Computed properties of Pt4CoCuAl6 (I4/mmm)

Pt4CoCuAl6 was derived from Ir2CoAl3 (P4/mmm) by replacing Ir by Pt, then replacing 50% of the Co by Cu in an ordered pattern.

Method
VASP relaxed the cell in r2SCAN, with PBE PAW potentials (Al, Co, Cu, Pt), a 500 eV cutoff, Gaussian smearing of 0.1 eV. That geometry also served for r2SCAN-L (VASP). A copy was also relaxed with PBEsol (VASP).

Computing times, on virtual CPUs of a shared Intel Xeon server
Method | k-points | One run
r2SCAN (VASP) | 7×7×7 | not given
PBEsol (VASP) | 7×7×7 | not given
rSCAN (Quantum ESPRESSO) | 7×7×7 | 24 min on 16 CPUs
r2SCAN-L (VASP) | 7×7×7 | not given
One run is the wall time to compute the 12-atom cell from scratch, at fixed geometry with those k-points, plus any analysis of its bands, orbitals and charges, which differs between methods.

The properties listed below are for a state with no moment on Co. Optical values are for the mean permittivity over polarisations, from direct transitions, broadened by 0.1 eV or more, and lack excitons, local fields and phonons. They have a k-mesh of their own (10×10×10), which can leave them a few per cent off. Free electrons have Gaussian fillings of 0.2 eV here, and an assumed damping of 0.1 eV. In tests on known metals, the reflectance of orange or red light was typically 5 points off, but up to 30 in coloured ones such as copper and gold. r2SCAN-L is an orbital-free form of r2SCAN, which takes the density's Laplacian in place of the kinetic energy density.

Structure
The crystal is tetragonal (I4/mmm). Its primitive cell in POSCAR format:
Pt4CoCuAl6
1.0
-3.0477 3.0477 0
-3.0477 -3.0477 0
3.0477 0 8.8167
Al Cu Co Pt
6 1 1 4
Direct
0.25 0.75 0.5
0.75 0.25 0.5
0.077 0.577 0.154
0.577 0.077 0.154
0.423 0.923 0.846
0.923 0.423 0.846
0 0 0
0.5 0.5 0
0.1685 0.1685 0.337
0.6599 0.6599 0.3198
0.3401 0.3401 0.6802
0.8315 0.8315 0.663

Properties
Formation energy (eV/atom): r2SCAN gives −0.795, PBEsol gives −0.771
Volume per atom (Å³): r2SCAN gives 13.65, PBEsol gives 13.60
Reflectance at 589 nm (%): r2SCAN gives 49.8, PBEsol gives 52.8, r2SCAN-L gives 51.2
Refractive index at 589 nm: r2SCAN gives 2.62, PBEsol gives 2.70, r2SCAN-L gives 2.70

It has no band gap in r2SCAN. The machine-learned potential SevenNet-l3i5 has no result, as it relaxes the crystal to another structure. The force field EAM has no result, as it relaxes the crystal to another structure.

Stability
At 0 K, PBEsol finds no imaginary vibration at the zone centre.